NiAgC4N4 (Cmcm)

NiAgC4N4 was derived from NiCuC4N4 (Cmcm) by replacing Cu by Ag.

How was it computed?
Our DFT code relaxed the cell in r2SCAN+D3(BJ), with our DFT code's soft PAW datasets, plane waves to 500 eV, Gaussian smearing of 0.02 eV. That geometry also served for the hybrid HSE06+D3(BJ) (VASP).

Computing times, on virtual CPUs of a shared AMD EPYC server
Method | k-points | One run
r2SCAN+D3(BJ) (our DFT code) | 3×3×3 | 70 s on 1 CPU
r2SCAN+rVV10 (our DFT code) | 3×3×3 | 53 s on 2 CPUs
HSE06+D3(BJ) (VASP) | 2×2×2 | not given
One run is the wall time to compute the 20-atom cell from scratch, at fixed geometry with those k-points, plus any analysis of its bands, orbitals and charges, which differs between methods.

The formation energy's elemental references include diamond-cubic C. The spins were started parallel, and another order may lie lower.

What does the calculation predict?
Band gap (eV): r2SCAN+D3(BJ) gives 0.38, HSE06+D3(BJ) gives 2.24
Formation energy (eV/atom): r2SCAN+D3(BJ) gives 0.490
Spin moment per atom (μB): r2SCAN+D3(BJ) gives 0.10, HSE06+D3(BJ) gives 0.10
Volume per atom (Å³): r2SCAN+D3(BJ) gives 15.99

In r2SCAN+D3(BJ) the valence edge is mainly Ni d. BEEF-vdW in the program VASP disagrees on the volume per atom, giving 18.57 Å³. The hybrid HSE06+D3(BJ) in our DFT code has no result, as its dispersion term jumps near this geometry.

What is known of its stability?
At 0 K, r2SCAN+D3(BJ) finds no imaginary vibration at the zone centre, though rVV10 in our DFT code finds almost no stiffness against one strain. In r2SCAN+D3(BJ) it is unstable against its elements.

Where are the atoms?
data_NiAgC4N4
_symmetry_space_group_name_H-M 'Cmcm'
_symmetry_Int_Tables_number 63
_cell_length_a 10.167
_cell_length_b 10.236
_cell_length_c 6.144
_cell_angle_alpha 90
_cell_angle_beta 90
_cell_angle_gamma 90
loop_
_atom_site_label
_atom_site_fract_x
_atom_site_fract_y
_atom_site_fract_z
C1 0 0.5613 0.25
C2 0 0.2038 0.25
C3 0.1802 0.3824 0.25
N1 0 0.6745 0.25
N2 0 0.0904 0.25
N3 0.2939 0.3822 0.25
Ni1 0 0.3825 0.25
Ag1 0 0.118 0.75